Crystal record: Ba3AsPS8 (P3m1)

Ba3AsPS8 was modelled from Ba3P2S8 (P-3m1) by replacing 50% of the P by As in an ordered pattern.

How was it computed?
Structure relaxed by r2SCAN in the program VASP. Also run on that structure: the hybrid HSE06 (VASP).

Computing times, on virtual CPUs of a shared Intel Xeon server
Method | k-points | One run
r2SCAN (VASP) | 5×5×3 | 4.8 min on 2 CPUs
rSCAN (VASP) | 5×5×3 | 13 min on 1 CPU
HSE06 (VASP) | 3×3×2 | 4 min on 8 CPUs
PBE0-1/3 (VASP) | 3×3×2 | 4.5 min on 8 CPUs
One run is the wall time to compute the 13-atom cell from scratch, at fixed geometry with those k-points, plus any analysis of its bands, orbitals and charges, which differs between methods.

A machine-learned potential finds that this structure, once disturbed, distorts and gains at least 11 meV per atom. The formation energy's elemental references include orthorhombic P and the S8 molecule. Optical values are for the mean permittivity over polarisations, from direct transitions, broadened by 0.1 eV or more, and lack excitons, local fields and phonons. They have a k-mesh of their own (8×8×4), which can leave them a few per cent off. For HSE06 they come from the transitions of r2SCAN, all moved by the difference between the direct gaps, which can jump by a few tenths of an eV where that gap changes its k-point or its bands. The onset of absorption is not the band gap. In tests on known crystals, it was typically 23% too low in PBEsol and 8% too low in r2SCAN, but 9% too high with the hybrid HSE06.

Where are the atoms?
The crystal is trigonal (P3m1). Its primitive cell in fractional coordinates:
a, b, c = 6.73, 6.73, 8.77 Å; α, β, γ = 90°, 90°, 120°
As 0.3333 0.6667 0.7859
P 0.6667 0.3333 0.2155
S 0.3333 0.6667 0.0279
S 0.6667 0.3333 0.9859
S 0.1633 0.8367 0.6884
S 0.8284 0.1716 0.3053
S 0.1633 0.3266 0.6884
S 0.8284 0.6569 0.3053
S 0.6734 0.8367 0.6884
S 0.3431 0.1716 0.3053
Ba 0 0 0.0021
Ba 0.3333 0.6667 0.372
Ba 0.6667 0.3333 0.6295

What does the calculation predict?
Property | Method and value
Band gap (eV) | r2SCAN gives 1.73, HSE06 gives 2.46
Formation energy (eV/atom) | r2SCAN gives −1.407
Volume per atom (Å³) | r2SCAN gives 26.47
Onset of strong absorption (10 per μm), in eV | r2SCAN gives 3.52, HSE06 gives 4.10

In r2SCAN the gap is nearly direct; the valence edge is mainly S p; the conduction edge is mainly S p and As s. PBE0-1/3 typically makes a semiconductor's gap 1.1 eV too wide. The hybrid PBE0-1/3 in the program VASP disagrees on the band gap, giving 3.76 eV. Local-orbital PBEsol+D3(BJ) in the program SIESTA disagrees on the band gap, giving 0.65 eV.

What is known of its stability?
At 0 K, PBEsol in the program GPAW finds it unstable, with imaginary vibration at the zone centre (down to 54i cm⁻¹).